Mo4S3Te5 (Pm)

The starting structure is that of MoTe2 (P2_1/m), with 3/8 of the Te replaced by S in one ordered arrangement.

How was it computed?
The geometry is from PBE+D3(BJ) (VASP, 450 eV cutoff) under symmetry constraints.

Computing times, on virtual CPUs of a shared server
Method | k-points | One run
PBE+D3(BJ) (VASP) | 6×10×3 | 5.6 min on 2 CPUs
One run is the wall time to compute the 12-atom cell from scratch, at fixed geometry with those k-points, plus any analysis of its bands, orbitals and charges, which differs between methods.

The density of states is a broadened average over interpolated bands, and can be 20% or more from the value at the Fermi level itself. The formation energy's elemental references include the S8 molecule.

Where are the atoms?
The crystal is monoclinic (Pm). Its primitive cell in POSCAR format:
Mo4S3Te5
1.0
6.0773 0 0.2107
0 3.3373 0
-0.0158 0 12.8053
S Mo Te
3 4 5
Direct
0.5967 0 0.083
0.3859 0 0.6508
0.8878 0.5 0.6062
0.8324 0.5 0.993
0.2226 0 0.0036
0.6636 0 0.5139
0.2831 0.5 0.5274
0.4629 0.5 0.8715
0.961 0 0.837
0.0949 0.5 0.1594
0.5573 0.5 0.3566
0.0519 0 0.3976

What does the calculation predict?
Formation energy (eV/atom): PBE+D3(BJ) gives −0.418
Volume per atom (Å³): PBE+D3(BJ) gives 21.64
Density of states within 0.4 eV of E_F (states/eV per atom): PBE+D3(BJ) gives 0.38

It has no band gap in PBE+D3(BJ), and the states at the Fermi level are mainly Mo d.